Relaxed structures: TiMnRuSn

Films of TiMnRuSn with (110) faces were cut to different thicknesses. Each has the bulk's composition, and bare surfaces. The in-plane lattice was held at the bulk's, and all atoms relaxed.

The (110) surface of TiMnRuSn (F-43m), 4.3 Å film, spin-polarized, relaxed in PBEsol (doubtful):
8
Lattice="6.1463 0 0 0 4.3461 0 0 0 15.173" pbc="T T F"
Sn 0.016 2.173 6.089
Ti 3.025 2.173 6.534
Mn 4.682 0 6.69
Ru 1.497 0 6.758
Ru 4.57 2.173 8.415
Mn 1.608 2.173 8.483
Ti 6.098 0 8.639
Sn 3.089 0 9.084

The (110) surface of TiMnRuSn (F-43m), 6.5 Å film, spin-polarized, relaxed in PBEsol:
12
Lattice="6.1463 0 0 0 4.3461 0 0 0 17.3459" pbc="T T F"
Sn 6.141 2.173 6.198
Mn 4.658 0 6.476
Ru 1.499 0 6.627
Ti 2.943 2.173 6.66
Ti 0.093 0 8.673
Sn 3.134 0 8.673
Mn 1.557 2.173 8.673
Ru 4.688 2.173 8.673
Ru 1.499 0 10.719
Ti 2.943 2.173 10.686
Mn 4.658 0 10.87
Sn 6.141 2.173 11.148

The (110) surface of TiMnRuSn (F-43m), 8.7 Å film, spin-polarized, relaxed in PBEsol:
16
Lattice="6.1463 0 0 0 4.3461 0 0 0 19.5189" pbc="T T F"
Sn 6.13 2.173 6.117
Mn 4.689 0 6.555
Ti 2.865 2.173 6.645
Ru 1.435 0 6.672
Mn 1.583 2.173 8.598
Ru 4.677 2.173 8.554
Ti 0.096 0 8.749
Sn 3.111 0 8.746
Sn 0.038 2.173 10.772
Ti 3.169 2.173 10.77
Mn 4.657 0 10.921
Ru 1.604 0 10.965
Ru 4.508 2.173 12.847
Ti 5.938 0 12.874
Mn 1.616 2.173 12.964
Sn 3.057 0 13.402
